Relaxed structures: LaNbO4

In LaNbO4, one La atom in 4 was replaced by Y or Ba. All runs used one cell of 24 atoms, in which the atoms and the lattice relaxed.

LaNbO4 (C2/c), relaxed in PBE (VASP):
{"group": "C2/c", "cell": {"a": 7.677, "b": 11.725, "c": 5.429, "beta": 134.99}, "sites": [["La", "4e", 0, 0.375, 0.75], ["Nb", "4e", 0, 0.125, 0.25], ["O", "8f", 0.1584, 0.2101, 0.1627], ["O", "8f", 0.2457, 0.0398, 0.6542]]}

Y substituting for La in LaNbO4 (C2/c), 1 in 4, relaxed in PBE (VASP):
24
Lattice="3.7923 5.7775 -0.1161 -3.7923 5.7775 0.1161 0.2647 0 7.6233" pbc="T T T"
O 0.601 2.441 0.525
O -2.558 5.363 0.666
Nb 2.879 7.205 0.833
La -0.915 7.225 0.954
O 0.663 5.266 1.222
O 1.35 8.24 1.184
O 3.201 6.219 2.404
O -1.231 9.098 2.596
Nb 1.047 4.358 2.83
La -2.745 4.335 2.946
O -0.466 3.32 3.179
O -1.106 6.219 3.255
O 1.431 5.266 4.438
O 0.745 8.24 4.475
La -0.783 1.447 4.822
Nb -0.784 7.205 4.827
O 1.493 2.441 5.134
O -2.932 5.363 5.225
O -0.338 6.195 6.342
O -1.022 3.4 6.392
Y 1.18 4.328 6.641
Nb -2.613 4.335 6.757
O 2.697 6.195 6.941
O -0.411 9.178 7.007

Ba substituting for La in LaNbO4 (C2/c), 1 in 4, spin-polarized, relaxed in PBE (VASP):
24
Lattice="3.8815 5.9352 -0.1199 -3.8815 5.9352 0.1199 0.2679 0 7.7734" pbc="T T T"
O -2.487 5.425 0.698
O 0.633 2.474 0.779
La -0.929 7.419 1
Nb -0.91 1.478 1.061
O 1.409 8.394 1.334
O 0.692 5.534 1.443
O 3.385 6.396 2.468
O -1.23 9.403 2.58
Nb 1.071 4.427 2.885
La 1.071 10.375 2.885
O -0.51 3.468 3.309
O -1.244 6.396 3.302
O 1.45 5.534 4.327
O 0.733 8.394 4.436
Nb -0.829 7.413 4.829
La 3.07 7.419 4.77
O 1.508 2.474 4.991
O -3.134 5.425 5.312
O -0.561 6.477 6.417
O -1.243 3.383 6.476
Ba 1.205 4.462 6.772
Nb -2.677 4.482 6.892
O 2.971 6.477 7.127
O -0.229 9.318 7.187
